Relaxed structures: NbMo2

The amount of Ta in NbMo2 was varied, by putting it in place of one Nb atom in cells of 27, 18 and 12 atoms. In each cell the atoms and the lattice relaxed.

NbMo2 (P-3m1), relaxed in r2SCAN (VASP):
{"group": "P-3m1", "cell": {"a": 4.503, "c": 2.79}, "sites": [["Mo", "2d", "1/3", "2/3", 0.8393], ["Nb", "1b", 0, 0, 0.5]]}

Ta substituting for Nb in NbMo2 (P-3m1), 11.1% Ta, relaxed in r2SCAN (VASP):
{"group": "R-3m", "cell": {"a": 13.524, "c": 8.368}, "sites": [["Mo", "18h", 0.1109, 0.2218, 0.7199], ["Mo", "18h", 0.1109, 0.5555, 0.7202], ["Mo", "18h", 0.111, 0.5555, 0.0535], ["Nb", "6c", 0, 0, 0.1658], ["Nb", "18g", 0, 0.3335, 0.5], ["Ta", "3b", 0, 0, 0.5]]}

Ta substituting for Nb in NbMo2 (P-3m1), 11.1% Ta, relaxed in PBEsol (VASP):
{"group": "R-3m", "cell": {"a": 13.419, "c": 8.301}, "sites": [["Mo", "18h", 0.1109, 0.5555, 0.0538], ["Mo", "18h", 0.111, 0.2219, 0.7204], ["Mo", "18h", 0.111, 0.5555, 0.7206], ["Nb", "6c", 0, 0, 0.1659], ["Nb", "18g", 0, 0.3335, 0.5], ["Ta", "3b", 0, 0, 0.5]]}

Ta substituting for Nb in NbMo2 (P-3m1), 16.7% Ta, relaxed in r2SCAN (VASP):
{"group": "R-3", "cell": {"a": 7.812, "c": 16.703}, "sites": [["Mo", "18f", 0.0001, 0.6664, 0.5565], ["Mo", "18f", 0.0001, 0.3326, 0.61], ["Nb", "3a", 0, 0, 0], ["Nb", "6c", 0, 0, 0.1666], ["Nb", "6c", 0, 0, 0.3329], ["Ta", "3b", 0, 0, 0.5]]}

Ta substituting for Nb in NbMo2 (P-3m1), 16.7% Ta, relaxed in PBEsol (VASP):
{"group": "R-3", "cell": {"a": 7.754, "c": 16.57}, "sites": [["Mo", "18f", 0.0001, 0.6664, 0.5564], ["Mo", "18f", 0.0002, 0.3327, 0.6102], ["Nb", "3a", 0, 0, 0], ["Nb", "6c", 0, 0, 0.1666], ["Nb", "6c", 0, 0, 0.3329], ["Ta", "3b", 0, 0, 0.5]]}

Ta substituting for Nb in NbMo2 (P-3m1), 25% Ta, relaxed in r2SCAN (VASP):
{"group": "C2/m", "cell": {"a": 5.569, "b": 9.023, "c": 8.287, "beta": 109.55}, "sites": [["Mo", "4i", 0.0019, 0.5, 0.6662], ["Mo", "4i", 0.0039, 0, 0.6673], ["Mo", "8j", 0.2464, 0.2508, 0.8333], ["Nb", "2a", 0, 0, 0], ["Nb", "4f", 0.25, 0.25, 0.5], ["Ta", "2b", 0, 0.5, 0]]}

Ta substituting for Nb in NbMo2 (P-3m1), 25% Ta, relaxed in PBEsol (VASP):
{"group": "C2/m", "cell": {"a": 5.524, "b": 8.954, "c": 8.225, "beta": 109.55}, "sites": [["Mo", "4i", 0.0013, 0.5, 0.6661], ["Mo", "4i", 0.0032, 0, 0.6671], ["Mo", "8j", 0.2471, 0.2507, 0.8333], ["Nb", "2a", 0, 0, 0], ["Nb", "4f", 0.25, 0.25, 0.5], ["Ta", "2b", 0, 0.5, 0]]}
